Relaxed structures: Zr2TiC3

Films of Zr2TiC3 with (001) faces were cut to different thicknesses. Each has the bulk's composition, and bare surfaces. Indices refer to the conventional cell of the ordered crystal (Immm). On the cubic axes of the simpler crystal in which Ti and Zr aren't told apart, (001) is of the type {110}. The in-plane lattice was held at the bulk's, and all atoms relaxed.

The (001) surface of Zr2TiC3 (Immm), 4.9 Å film, relaxed in PBE (Quantum ESPRESSO):
6
Lattice="4.6074 0 0 0 3.2491 0 0 0 16.2375" pbc="T T F"
Zr 0 0 6.587
C 2.304 0 6.645
C 0 1.625 8.119
Ti 2.304 1.625 8.119
C 2.304 0 9.593
Zr 0 0 9.651

The (001) surface of Zr2TiC3 (Immm), 9.7 Å film, relaxed in PBE (Quantum ESPRESSO):
12
Lattice="4.6074 0 0 0 3.2491 0 0 0 21.1066" pbc="T T F"
Zr 0 0 6.614
C 2.304 0 6.709
C 0 1.625 8.031
Ti 2.304 1.625 8.068
C 2.304 0 9.728
Zr 0 0 9.786
Zr 2.304 1.625 11.321
C 0 1.625 11.378
Ti 0 0 13.038
C 2.304 0 13.075
C 0 1.625 14.397
Zr 2.304 1.625 14.493

The (001) surface of Zr2TiC3 (Immm), 14.6 Å film, relaxed in PBE (Quantum ESPRESSO):
18
Lattice="4.6074 0 0 0 3.2491 0 0 0 25.9757" pbc="T T F"
Zr 0 0 6.611
C 2.304 0 6.679
C 0 1.625 8.043
Ti 2.304 1.625 8.093
C 2.304 0 9.687
Zr 0 0 9.78
C 0 1.625 11.427
Zr 2.304 1.625 11.374
Ti 0 0 12.988
C 2.304 0 12.988
C 0 1.625 14.549
Zr 2.304 1.625 14.601
Zr 0 0 16.196
C 2.304 0 16.289
C 0 1.625 17.933
Ti 2.304 1.625 17.883
C 2.304 0 19.297
Zr 0 0 19.365

The (001) surface of Zr2TiC3 (Immm), 19.5 Å film, relaxed in PBE (Quantum ESPRESSO):
24
Lattice="4.6074 0 0 0 3.2491 0 0 0 30.8447" pbc="T T F"
Zr 0 0 6.615
C 2.304 0 6.688
C 0 1.625 8.045
Ti 2.304 1.625 8.093
C 2.304 0 9.697
Zr 0 0 9.787
C 0 1.625 11.422
Zr 2.304 1.625 11.378
Ti 0 0 13.005
C 2.304 0 12.997
C 0 1.625 14.529
Zr 2.304 1.625 14.607
Zr 0 0 16.238
C 2.304 0 16.315
C 0 1.625 17.848
Ti 2.304 1.625 17.839
C 2.304 0 19.423
Zr 0 0 19.467
C 0 1.625 21.147
Zr 2.304 1.625 21.058
Ti 0 0 22.752
C 2.304 0 22.799
C 0 1.625 24.156
Zr 2.304 1.625 24.229
